Relaxed structures: MgSnCS

Films of MgSnCS with (11-20) faces were cut to different thicknesses. Each has the bulk's composition, and bare surfaces. Indices refer to the conventional cell of the ordered crystal (R3m). The in-plane lattice was held at the bulk's, and all atoms relaxed.

MgSnCS (R3m), relaxed in LDA (SIESTA):
{"group": "R3m", "cell": {"a": 3.785, "c": 19.37}, "sites": [["C", "3a", 0, 0, 0.1282], ["Mg", "3a", 0, 0, 0.4805], ["S", "3a", 0, 0, 0.6167], ["Sn", "3a", 0, 0, 0.0246]]}

The (11-20) surface of MgSnCS (R3m), 3.8 Å film, relaxed in PBEsol (Quantum ESPRESSO):
8
Lattice="6.851 0.001 0 -2.0905 6.2111 0 0 0 14.8923" pbc="T T F"
C 3.612 2.235 6.389
S -0.62 5.258 6.537
Sn 5.358 2.969 6.963
Mg 3.406 0.41 7.415
Mg 2.361 3.515 7.478
Sn 4.312 6.074 7.929
S 0.426 2.153 8.355
C 2.567 5.34 8.503

The (11-20) surface of MgSnCS (R3m), 3.8 Å film, relaxed in LDA (SIESTA):
8
Lattice="6.8165 -0.0114 0 -2.0912 6.2131 0 0 0 14.8923" pbc="T T F"
C 3.588 2.215 6.394
S -0.603 5.255 6.502
Sn 5.328 2.949 6.991
Mg 2.319 3.535 7.41
Mg 3.365 0.428 7.482
Sn 4.282 6.056 7.901
S 0.443 2.148 8.391
C 2.542 5.322 8.498

The (11-20) surface of MgSnCS (R3m), 5.7 Å film, relaxed in PBEsol (Quantum ESPRESSO):
12
Lattice="6.851 0.001 0 -2.0905 6.2111 0 0 0 16.7846" pbc="T T F"
Sn 5.658 2.793 6.302
S -0.995 5.428 6.443
Mg 3.283 0.351 6.963
C 4.006 2.332 7.714
S 0.253 2.184 8.392
Mg 2.251 3.449 8.392
C 2.376 5.499 8.392
Sn 4.393 5.885 8.392
C 4.006 2.332 9.071
Mg 3.283 0.351 9.822
S -0.995 5.428 10.342
Sn 5.658 2.793 10.482

The (11-20) surface of MgSnCS (R3m), 5.7 Å film, relaxed in LDA (SIESTA):
12
Lattice="6.8165 -0.0114 0 -2.0912 6.2131 0 0 0 16.7846" pbc="T T F"
Sn 5.65 2.786 6.291
S -1.031 5.448 6.413
Mg 3.249 0.35 6.963
C 4 2.305 7.7
S 0.268 2.186 8.392
Mg 2.265 3.432 8.392
C 2.329 5.479 8.392
Sn 4.343 5.88 8.392
C 4 2.305 9.085
Mg 3.249 0.35 9.822
S -1.031 5.448 10.371
Sn 5.65 2.786 10.493
